Relaxed structures: Fe2O3

The amount of Be in Fe2O3 was varied, by putting it in place of one Fe atom in cells of 20 and 10 atoms. In each cell the atoms and the lattice relaxed.

Fe2O3 (R-3c), spin-polarized, relaxed in PBEsol (VASP):
{"group": "R-3c", "cell": {"a": 4.711, "c": 13.212}, "sites": [["Fe", "12c", 0, 0, 0.1545], ["O", "18e", 0, 0.3138, 0.75]]}

Be substituting for Fe in Fe2O3 (R-3c), 12.5% Be, spin-polarized, relaxed in PBEsol (VASP):
20
Lattice="-4.7035 0 0 2.3517 -4.0733 0 0 2.7156 8.8935" pbc="T T T"
Fe -2.352 -1.358 0.256
O 1.523 -2.712 1.18
O -0.765 -1.398 1.18
O -3.11 0.036 1.18
Fe 0 0 2.077
Fe 0 -2.716 2.296
O -1.596 -2.777 3.34
O 0.745 -1.302 3.34
O -1.5 0.006 3.34
Fe -2.352 -1.358 4.316
Fe 0 0 4.562
O -0.842 -1.348 5.541
O -3.116 -0.055 5.541
O -0.746 1.403 5.541
Fe -2.352 1.358 6.524
Fe -2.352 -1.358 6.961
O 0.629 -1.414 7.859
O -1.539 0.162 7.859
O -3.794 1.252 7.859
Be 0 0 8.18

Be substituting for Fe in Fe2O3 (R-3c), 12.5% Be, spin-polarized, relaxed in r2SCAN (VASP) (doubtful):
20
Lattice="-4.9319 0 0 2.4659 -4.2711 0 0 2.8474 9.1931" pbc="T T T"
Fe -2.466 -1.424 0.299
O 1.669 -2.905 1.301
O -0.785 -1.373 1.301
O -3.35 0.007 1.301
Fe 0 0 2.207
Fe 0 -2.847 2.355
O -1.709 -3.034 3.513
O 0.693 -1.274 3.513
O -1.45 0.037 3.513
Fe -2.466 -1.424 4.399
Fe 0 0 4.793
O -0.914 -1.352 5.76
O -3.304 -0.116 5.76
O -0.713 1.467 5.76
Fe -2.466 1.424 6.597
Fe -2.466 -1.424 7.294
O 0.674 -1.426 8.051
Be 0 0 8.116
O -1.572 0.129 8.051
O -4.034 1.297 8.051

Be substituting for Fe in Fe2O3 (R-3c), 25% Be, spin-polarized, relaxed in PBEsol (VASP):
10
Lattice="-4.6549 0 0 -2.3275 4.0313 0 2.3275 -1.3438 -4.407" pbc="T T T"
Fe -2.327 1.344 -4.148
O -3.149 0.014 -3.201
O -0.765 1.297 -3.201
O -3.068 2.72 -3.201
Fe -4.655 2.688 -2.29
Fe 0 0 -2.1
O -1.616 -0.045 -1.032
O -3.886 1.422 -1.032
O -1.481 2.654 -1.032
Be -2.327 1.344 -0.798

Be substituting for Fe in Fe2O3 (R-3c), 25% Be, spin-polarized, relaxed in r2SCAN (VASP) (doubtful):
10
Lattice="-4.7325 0 0 -2.3663 4.0985 0 2.3663 -1.3662 -4.6703" pbc="T T T"
Fe -2.366 1.366 -4.315
O -3.212 -0.033 -3.299
O -0.732 1.334 -3.299
O -3.155 2.798 -3.299
Fe -4.733 2.732 -2.355
Fe 0 0 -2.206
O -1.64 -0.022 -1.155
O -3.932 1.432 -1.155
O -1.527 2.689 -1.155
Be -2.366 1.366 -1.112
